Crystal record: TiTaHfCo9 (P4mm)

This crystal was built from TiTaNbCo9 (P4mm; itself made from TaCo3 by substitution) by replacing Nb by Hf.

How was it computed?
The geometry is from PBEsol (VASP, 450 eV cutoff) under symmetry constraints. Values from the machine-learned potential SevenNet-0 follow a separate relaxation.

Computing times, on virtual CPUs of a shared server
Method | k-points | One run
PBEsol (VASP) | 9×9×3 | 2.7 min on 12 CPUs
SevenNet-0 | n/a | under 1 s on 1 CPU
One run is the wall time to compute the 12-atom cell from scratch, at fixed geometry with those k-points, plus any analysis of its bands, orbitals and charges, which differs between methods.

The density of states is a broadened average over interpolated bands, and can be 20% or more from the value at the Fermi level itself. The spins were started parallel, and another order may lie lower.

What does the calculation predict?
Property | Method and value
Formation energy (eV/atom) | PBEsol gives −0.270, SevenNet-0 gives −0.263
Spin moment per atom (μB) | PBEsol gives 0.10
Volume per atom (Å³) | PBEsol gives 11.53, SevenNet-0 gives 12.17
Bulk modulus (GPa) | SevenNet-0 gives 179
Density of states within 0.4 eV of E_F (states/eV per atom) | PBEsol gives 1.28

It has no band gap in PBEsol, and the states at the Fermi level are mainly Co d. RPBE in the program Quantum ESPRESSO has no result, as it failed a test of convergence. Local-orbital PBEsol in the program CP2K has no result, as it didn't converge within the allowed steps.

What is known of its stability?
At 0 K, SevenNet-0 finds no imaginary vibration in a supercell of 48 atoms.

Where are the atoms?
The crystal is tetragonal (P4mm). Its primitive cell in fractional coordinates:
a, b, c = 3.592, 3.592, 10.719 Å; α, β, γ = 90°, 90°, 90°
Ti 0 0 0.6657
Co 0.5 0.5 0.9987
Co 0.5 0 0.172
Co 0 0.5 0.172
Co 0.5 0.5 0.3371
Co 0.5 0 0.5041
Co 0 0.5 0.5041
Co 0.5 0.5 0.6646
Co 0.5 0 0.8237
Co 0 0.5 0.8237
Hf 0 0 0.9975
Ta 0 0 0.3368